Relaxed structures: Hf5S5Se3Te2

One point defect at a time was put into Hf5S5Se3Te2: S vacancy (site 3 of 5); Te-on-Se antisite (site 3 of 3); Se-on-Te antisite (site 1 of 2). The perfect cell has 30 atoms. Its lattice was held, and the atoms relaxed.

Hf5S5Se3Te2 (Cm), relaxed in r2SCAN+D3(BJ):
{"group": "Cm", "cell": {"a": 22.998, "b": 3.733, "c": 8.983, "beta": 103.5}, "sites": [["Hf", "2a", 0.0967, 0.5, 0.793], ["Hf", "2a", 0.1924, 0, 0.5863], ["Hf", "2a", 0.2942, 0.5, 0.3815], ["Hf", "2a", 0.3983, 0, 0.186], ["Hf", "2a", 0.4991, 0.5, 0.9945], ["S", "2a", 0.0195, 0, 0.7282], ["S", "2a", 0.1164, 0.5, 0.5249], ["S", "2a", 0.2179, 0, 0.3246], ["S", "2a", 0.3206, 0.5, 0.1236], ["S", "2a", 0.422, 0, 0.925], ["Se", "2a", 0.0835, 0.5, 0.0811], ["Se", "2a", 0.1804, 0, 0.8779], ["Se", "2a", 0.4828, 0.5, 0.2772], ["Te", "2a", 0.287, 0.5, 0.6988], ["Te", "2a", 0.3894, 0, 0.4974]]}

Hf5S5Se3Te2 (Cm), relaxed in rVV10:
{"group": "Cm", "cell": {"a": 23.15, "b": 3.771, "c": 9.017, "beta": 104.29}, "sites": [["Hf", "2a", 0.0005, 0, 0.0041], ["Hf", "2a", 0.1018, 0.5, 0.8144], ["Hf", "2a", 0.2067, 0, 0.6215], ["Hf", "2a", 0.3083, 0.5, 0.4159], ["Hf", "2a", 0.4032, 0, 0.2067], ["S", "2a", 0.0783, 0.5, 0.0764], ["S", "2a", 0.1803, 0, 0.8799], ["S", "2a", 0.2836, 0.5, 0.6796], ["S", "2a", 0.3849, 0, 0.4779], ["S", "2a", 0.4811, 0.5, 0.2729], ["Se", "2a", 0.0159, 0, 0.718], ["Se", "2a", 0.3181, 0.5, 0.119], ["Se", "2a", 0.4148, 0, 0.9142], ["Te", "2a", 0.1101, 0.5, 0.4998], ["Te", "2a", 0.2123, 0, 0.2996]]}

A neutral S vacancy (site 3 of 5) in Hf5S5Se3Te2 (Cm), 30-atom cell, relaxed in r2SCAN+D3(BJ):
29
Lattice="0 7.4664 0 2.0155 0 -8.7539 -11.4984 -1.8666 0.1079" pbc="T T T"
Se -7.786 3.733 -7.997
Se -7.529 0.001 -7.872
S -2.405 -0.023 -7.612
S -2.406 3.75 -7.612
Hf -0.744 1.864 -7.149
Hf -0.922 5.596 -6.793
Se 1.003 3.821 -6.488
Se 1.002 7.375 -6.487
S -5.184 1.866 -5.887
S -5.158 5.599 -5.859
Hf -3.561 0.039 -5.325
Hf -3.559 3.697 -5.325
Te -1.524 1.866 -4.402
S -7.872 0.004 -4.156
Te -1.605 5.597 -4.206
S -7.868 3.73 -4.105
Hf -6.234 5.593 -3.56
Hf -6.235 1.878 -3.533
Te -4.292 -0.003 -2.563
Te -4.292 3.738 -2.553
S -10.515 1.869 -2.286
S -10.515 5.598 -2.287
Hf -8.773 0 -1.845
Hf -8.844 3.738 -1.762
Se -7.098 1.865 -0.997
Se -7.101 5.607 -1.002
S -1.556 1.866 -0.651
Hf -11.269 -1.666 0.072
Hf -11.269 1.666 0.068

A neutral S vacancy (site 3 of 5) in Hf5S5Se3Te2 (Cm), 30-atom cell, relaxed in rVV10:
29
Lattice="0 7.5426 0 2.0862 0 -8.7723 -11.5738 -1.8857 0.1836" pbc="T T T"
Se -7.751 3.771 -7.912
Se -7.515 0 -7.806
S -2.381 -0.022 -7.626
S -2.382 3.788 -7.626
Hf -0.708 1.883 -7.145
Hf -0.879 5.654 -6.788
Se 1.073 3.858 -6.455
Se 1.073 7.454 -6.451
S -5.199 1.886 -5.892
S -5.174 5.655 -5.865
Hf -3.561 0.039 -5.321
Hf -3.557 3.735 -5.323
Te -1.496 1.886 -4.364
Te -1.577 5.654 -4.167
S -7.915 0.004 -4.14
S -7.913 3.767 -4.086
Hf -6.255 1.899 -3.51
Hf -6.257 5.649 -3.543
Te -4.285 -0.006 -2.516
Te -4.287 3.779 -2.504
S -10.584 1.89 -2.233
S -10.585 5.653 -2.234
Hf -8.817 -0.001 -1.806
Hf -8.887 3.777 -1.718
Se -7.117 1.881 -0.927
Se -7.121 5.667 -0.932
S -1.571 1.885 -0.652
Hf -11.349 -1.698 0.156
Hf -11.348 1.698 0.151

A neutral Te-on-Se antisite (site 3 of 3) in Hf5S5Se3Te2 (Cm), 30-atom cell, relaxed in r2SCAN+D3(BJ):
30
Lattice="0 7.4664 0 2.0155 0 -8.7539 -11.4984 -1.8666 0.1079" pbc="T T T"
Se -7.745 3.733 -7.983
Te -7.599 0 -7.753
S -2.382 0.003 -7.633
S -2.379 3.73 -7.634
Hf -0.716 1.867 -7.111
Hf -0.717 5.599 -7.11
Se 1.037 -0.007 -6.338
Se 1.037 3.74 -6.337
S -5.111 1.871 -5.84
S -5.11 5.595 -5.841
Hf -3.477 0 -5.359
Hf -3.477 3.733 -5.359
Te -1.518 1.866 -4.376
Te -1.522 5.601 -4.373
S -7.841 -0.001 -4.09
S -7.855 3.734 -4.091
Hf -6.229 1.871 -3.548
Hf -6.229 5.595 -3.547
Te -4.287 0.001 -2.582
Te -4.281 3.732 -2.582
S -10.506 1.856 -2.284
S -10.506 5.61 -2.284
Hf -8.85 0 -1.766
Hf -8.861 3.733 -1.744
Se -7.104 1.877 -1.013
Se -7.103 5.589 -1.013
S -1.685 5.6 -0.656
S -1.648 1.867 -0.649
Hf -0.048 3.757 -0.074
Hf -0.049 7.443 -0.074

A neutral Te-on-Se antisite (site 3 of 3) in Hf5S5Se3Te2 (Cm), 30-atom cell, relaxed in rVV10:
30
Lattice="0 7.5426 0 2.0862 0 -8.7723 -11.5738 -1.8857 0.1836" pbc="T T T"
Se -7.717 3.771 -7.899
Te -7.575 0 -7.678
S -2.357 3.768 -7.651
S -2.36 0.003 -7.649
Hf -0.678 1.886 -7.113
Hf -0.674 5.657 -7.111
Se 1.106 -0.007 -6.31
Se 1.106 3.778 -6.31
S -5.127 1.891 -5.84
S -5.125 5.652 -5.841
Hf -3.474 -0.001 -5.358
Hf -3.477 3.772 -5.36
Te -1.487 1.885 -4.343
Te -1.493 5.658 -4.339
S -7.885 -0.001 -4.065
S -7.9 3.772 -4.065
Hf -6.254 1.891 -3.522
Hf -6.256 5.652 -3.519
Te -4.282 0.002 -2.536
Te -4.274 3.769 -2.536
S -10.571 1.877 -2.232
S -10.571 5.665 -2.231
Hf -8.9 0.001 -1.715
Hf -8.904 3.771 -1.685
Se -7.119 1.895 -0.938
Se -7.118 5.648 -0.938
S -1.663 1.886 -0.653
S -1.702 5.657 -0.662
Hf -0.047 3.796 -0.07
Hf -0.047 7.519 -0.07

A neutral Se-on-Te antisite (site 1 of 2) in Hf5S5Se3Te2 (Cm), 30-atom cell, relaxed in r2SCAN+D3(BJ):
30
Lattice="0 7.4664 0 2.0155 0 -8.7539 -11.4984 -1.8666 0.1079" pbc="T T T"
Se -7.733 0.001 -7.957
Se -7.727 3.732 -7.957
S -2.354 0.012 -7.633
S -2.354 3.721 -7.634
Hf -0.7 1.867 -7.083
Hf -0.704 5.6 -7.057
Se 1.062 -0.011 -6.305
Se 1.061 3.745 -6.305
S -5.092 1.867 -5.842
S -5.128 5.6 -5.848
Hf -3.457 -0.023 -5.359
Hf -3.457 3.756 -5.359
Se -1.674 5.6 -4.587
Te -1.519 1.867 -4.353
S -7.85 0.002 -4.074
S -7.846 3.731 -4.074
Hf -6.225 1.867 -3.549
Hf -6.223 5.599 -3.549
Te -4.266 -0.006 -2.587
Te -4.267 3.739 -2.586
S -10.514 1.872 -2.275
S -10.513 5.595 -2.277
Hf -8.862 -0.001 -1.73
Hf -8.865 3.733 -1.729
Se -7.103 1.865 -1.005
Se -7.109 5.601 -1
S -1.646 1.866 -0.622
S -1.661 5.6 -0.62
Hf -0.018 -0.003 -0.044
Hf -0.016 3.736 -0.045

A neutral Se-on-Te antisite (site 1 of 2) in Hf5S5Se3Te2 (Cm), 30-atom cell, relaxed in rVV10:
30
Lattice="0 7.5426 0 2.0862 0 -8.7723 -11.5738 -1.8857 0.1836" pbc="T T T"
Se -7.704 0.001 -7.873
Se -7.695 3.77 -7.874
S -2.33 0.011 -7.648
S -2.33 3.76 -7.649
Hf -0.663 1.886 -7.084
Hf -0.658 5.657 -7.052
Se 1.131 -0.01 -6.275
Se 1.129 3.782 -6.275
S -5.145 5.657 -5.854
S -5.11 1.885 -5.846
Hf -3.456 -0.023 -5.359
Hf -3.456 3.794 -5.36
Se -1.646 5.657 -4.549
Te -1.492 1.886 -4.319
S -7.893 3.769 -4.052
S -7.898 0.002 -4.05
Hf -6.253 1.886 -3.53
Hf -6.249 5.656 -3.53
Te -4.265 -0.006 -2.545
Te -4.266 3.777 -2.543
S -10.581 1.891 -2.221
S -10.58 5.652 -2.223
Hf -8.905 -0.001 -1.674
Hf -8.913 3.772 -1.675
Se -7.118 1.885 -0.934
Se -7.124 5.658 -0.928
S -1.658 1.885 -0.624
S -1.675 5.658 -0.622
Hf -0.013 -0.003 -0.037
Hf -0.011 3.775 -0.039
